Relaxed structures: GeTe2

Films of GeTe2 with (110) faces were cut to different thicknesses. Each has the bulk's composition, and bare surfaces. The in-plane lattice was held at the bulk's, and all atoms relaxed.

GeTe2 (I-42d), relaxed in PBEsol (our DFT code):
{"group": "I-42d", "cell": {"a": 5.832, "c": 11.193}, "sites": [["Ge", "4a", 0, 0, 0], ["Te", "8d", 0.2164, 0.75, 0.625]]}

GeTe2 (I-42d), relaxed in LDA (CP2K):
{"group": "I-42d", "cell": {"a": 5.792, "c": 11.104}, "sites": [["Ge", "4a", 0, 0, 0], ["Te", "8d", 0.2149, 0.75, 0.625]]}

The (110) surface of GeTe2 (I-42d), 8.2 Å film, relaxed in PBEsol (our DFT code):
12
Lattice="6.9519 0.0023 0 -2.0756 6.6348 0 0 0 19.4527" pbc="T T F"
Te 2.629 5.28 6.548
Ge 2.239 2.617 6.981
Te -0.215 1.97 7.973
Ge 3.785 0.439 8.318
Te -0.836 5.998 8.801
Te 3.55 3.606 9.087
Te 0.074 3.605 10.365
Te 2.64 5.999 10.651
Ge 0.309 0.438 11.135
Te 3.261 1.972 11.48
Ge 5.715 2.618 12.472
Te -0.847 5.279 12.905

The (110) surface of GeTe2 (I-42d), 8.2 Å film, relaxed in LDA (CP2K):
12
Lattice="6.8989 0.0131 0 -2.0495 6.5875 0 0 0 19.4527" pbc="T T F"
Te 2.599 5.274 6.53
Ge 2.26 2.636 6.975
Te -0.213 1.964 7.885
Ge 3.754 0.425 8.338
Te -0.835 5.954 8.77
Te 3.534 3.543 9.126
Te 0.084 3.536 10.327
Te 2.615 5.96 10.683
Ge 0.304 0.418 11.115
Te 3.236 1.97 11.567
Ge 5.71 2.642 12.478
Te -0.851 5.268 12.922

The (110) surface of GeTe2 (I-42d), 12.3 Å film, relaxed in PBEsol (our DFT code):
18
Lattice="6.9519 0.0023 0 -2.0756 6.6348 0 0 0 23.5614" pbc="T T F"
Te 2.794 5.769 6.556
Ge 2.517 3.096 6.804
Te -0.099 2.861 7.486
Te -1.1 6.006 7.874
Ge 3.495 0.037 8.576
Te 3.442 2.64 9.291
Te -0.032 2.524 10.324
Ge -1.867 6.399 10.478
Te 2.548 5.508 10.649
Te 3.586 2.191 12.913
Ge -0.829 3.082 13.084
Te -1.07 5.842 13.237
Te 2.404 5.957 14.27
Ge 2.457 3.355 14.986
Te -0.062 2.689 15.687
Te -1.137 6.178 16.075
Ge 1.479 6.413 16.758
Te 3.831 2.451 17.005

The (110) surface of GeTe2 (I-42d), 12.3 Å film, relaxed in LDA (CP2K):
18
Lattice="6.8989 0.0131 0 -2.0495 6.5875 0 0 0 23.5614" pbc="T T F"
Te 2.77 5.747 6.573
Ge 2.51 3.079 6.795
Te -0.086 2.809 7.477
Te -1.08 5.951 7.921
Ge 3.474 0.033 8.602
Te 3.436 2.619 9.267
Te -0.014 2.527 10.364
Ge -1.865 6.371 10.502
Te 2.516 5.491 10.691
Te 3.541 2.198 12.871
Ge -0.84 3.077 13.059
Te -1.038 5.82 13.197
Te 2.412 5.912 14.295
Ge 2.449 3.327 14.959
Te -0.056 2.657 15.641
Te -1.111 6.103 16.084
Ge 1.485 6.373 16.766
Te 3.795 2.453 16.988

The (110) surface of GeTe2 (I-42d), 16.4 Å film, relaxed in PBEsol (our DFT code):
24
Lattice="6.9519 0.0023 0 -2.0756 6.6348 0 0 0 27.67" pbc="T T F"
Ge 1.756 3.017 6.648
Te 2.618 5.525 6.615
Te 6.206 2.362 6.795
Te 3.712 2.565 8.464
Te -0.881 5.663 8.681
Ge 1.557 6.553 8.761
Te 0.018 2.742 10.248
Ge 0.125 0.168 10.795
Te 2.633 5.709 10.975
Ge -0.689 3.557 12.666
Te 3.905 2.44 12.915
Te -0.73 6.154 13.022
Te 2.746 6.156 14.648
Te 0.43 2.439 14.755
Ge 2.787 3.558 15.004
Te -0.843 5.708 16.695
Ge 3.601 0.169 16.875
Te 3.494 2.743 17.422
Ge -1.919 6.552 18.909
Te 2.595 5.664 18.989
Te 0.236 2.564 19.206
Te 2.73 2.36 20.875
Ge 5.232 3.018 21.022
Te -0.858 5.524 21.055

The (110) surface of GeTe2 (I-42d), 16.4 Å film, relaxed in LDA (CP2K):
24
Lattice="6.8989 0.0131 0 -2.0495 6.5875 0 0 0 27.67" pbc="T T F"
Te 2.664 5.567 6.645
Te -0.55 2.399 6.836
Ge 1.878 3.07 6.78
Te 3.73 2.573 8.592
Te -0.894 5.648 8.645
Ge 1.529 6.525 8.773
Te 0.007 2.692 10.336
Ge 0.09 0.114 10.788
Te 2.595 5.601 10.938
Ge -0.785 3.479 12.709
Te 3.742 2.433 12.839
Te -0.756 6.063 13.004
Te 2.694 6.07 14.666
Te 0.293 2.426 14.831
Ge 2.665 3.486 14.961
Te -0.855 5.595 16.732
Ge 3.539 0.121 16.882
Te 3.456 2.698 17.334
Ge -1.92 6.519 18.897
Te 2.555 5.655 19.025
Te 0.281 2.566 19.078
Te 2.9 2.406 20.834
Ge 5.327 3.076 20.89
Te -0.786 5.561 21.025

The (110) surface of GeTe2 (I-42d), 20.5 Å film, relaxed in PBEsol (our DFT code):
30
Lattice="6.9519 0.0023 0 -2.0756 6.6348 0 0 0 31.7786" pbc="T T F"
Te 2.092 5.457 6.27
Ge 2.594 2.833 6.483
Te 0.182 1.82 7.311
Te -1.009 6.099 8.409
Ge 3.727 0.092 8.495
Te 3.711 2.659 8.902
Te 0.175 2.831 10.623
Te 2.495 5.387 10.574
Ge 6.815 0.172 10.736
Te 3.492 2.564 12.576
Ge -1.039 3.513 12.861
Te -0.9 6.142 12.886
Ge 2.414 3.337 14.838
Te 2.691 5.935 14.801
Te -0.078 2.592 15.126
Te -1.116 5.91 16.652
Ge 3.452 0.02 16.941
Te 3.729 2.618 16.977
Ge -0.001 0.195 18.918
Te 0.138 2.824 18.893
Te 2.454 5.882 19.202
Ge 5.777 3.49 21.043
Te 3.533 2.07 21.204
Te -0.863 6.149 21.155
Te 2.674 5.977 22.876
Ge 2.69 3.41 23.284
Te 0.029 2.782 23.37
Te -0.856 5.137 24.468
Ge 1.556 6.151 25.295
Te 3.129 2.139 25.508

The (110) surface of GeTe2 (I-42d), 20.5 Å film, relaxed in LDA (CP2K):
30
Lattice="6.8989 0.0131 0 -2.0495 6.5875 0 0 0 31.7786" pbc="T T F"
Te 2.266 5.267 6.611
Ge 2.856 2.645 6.7
Te 0.338 1.83 7.291
Te -1.263 5.915 8.508
Ge 1.39 6.322 8.802
Te 3.731 2.262 9.2
Te 0.143 2.991 10.418
Ge 6.472 0.294 10.786
Te 2.325 5.148 10.91
Ge -0.89 3.693 12.774
Te 3.652 2.523 12.884
Te -0.98 6.301 12.876
Te 2.545 6.189 14.52
Te 0.079 2.721 15.005
Ge 2.523 3.622 14.984
Ge 3.548 0.328 16.794
Te -0.946 6.015 16.774
Te 3.569 2.895 17.259
Te 0.045 3.007 18.903
Te 2.627 5.816 18.895
Ge 0.135 0.4 19.004
Te 3.349 1.854 20.869
Ge 5.447 3.588 20.992
Te -0.882 6.284 21.361
Te 2.706 5.556 22.579
Ge 2.415 3.028 22.977
Te -0.238 2.622 23.271
Te -0.687 5.124 24.488
Ge 1.831 5.938 25.079
Te 3.29 1.973 25.168
